Computed properties of VCr3 (Immm)

The starting structure is a calculated one from the Open Quantum Materials Database.

r2SCAN: meta-GGA DFT (our DFT code), gave the structure
HSE06: hybrid DFT (our DFT code), relaxed for itself
PBEsol: plane-wave DFT (our DFT code), relaxed for itself
RPA@r2SCAN: random-phase approximation (VASP), at the r2SCAN geometry

Computing times, on virtual CPUs of a shared AMD EPYC server
Method | k-points | One run
r2SCAN (our DFT code) | 14×14×14 | 62 s on 1 CPU
r2SCAN (GPAW) | 14×14×14 | not given
PBEsol (our DFT code) | 14×14×14 | 56 s on 1 CPU
revTPSS (VASP) | 14×14×14 | not given
TM (VASP) | 14×14×14 | not given
HSE12s (our DFT code) | 11×11×11 | 34 s on 6 CPUs
HSE06 (our DFT code) | 11×11×11 | 44 s on 6 CPUs
RPA@r2SCAN (VASP) | n/a | not given
One run is the wall time to compute the 4-atom cell from scratch, at fixed geometry with those k-points, plus any analysis of its bands, orbitals and charges, which differs between methods. The RPA's time for a cell covers about twenty starts of its program, on the primitive cell and several k-meshes, which count as one run.

The properties listed below are for a state with no moment on Cr. The RPA's numerical error is about 5 meV per atom in a crystal with a clear gap and 15 in one without, or at times three times that, so it doesn't resolve smaller differences. Its formation energies count from magnetic elements whose own energies can be 0.1 to 0.2 eV per atom off. HSE06 tends to make a metal's bands too wide and its moments too large, so a GGA is often nearer to measurement. The density of states is a broadened average over interpolated bands, and can be 20% or more from the value at the Fermi level itself.

Orthorhombic, Immm (No. 71), with a = 2.862 Å, b = 4.043 Å, c = 8.104 Å
V 2a (0, 0, 0)
Cr 2c (0, 0, 1/2), 4j (0, 1/2, 0.247)

Formation energy (eV/atom): r2SCAN gives 0.127, HSE06 gives 0.688, PBEsol gives −0.068, RPA@r2SCAN gives −0.043
Volume per atom (Å³): r2SCAN gives 11.72, HSE06 gives 11.49, PBEsol gives 11.52
Bulk modulus (GPa): HSE06 gives 275, PBEsol gives 261
Density of states at E_F (states/eV per atom): r2SCAN gives 0.50, HSE06 gives 0.39, PBEsol gives 0.54
Shear modulus (GPa): HSE06 gives 110, PBEsol gives 112
Debye temperature from elasticity (K): HSE06 gives 568, PBEsol gives 572

It has no band gap in r2SCAN, and the states at the Fermi level are mainly Cr d. It has none in HSE12s or HSE06 either.

At 0 K, r2SCAN finds no imaginary vibration at the zone centre. In r2SCAN it is unstable against its elements.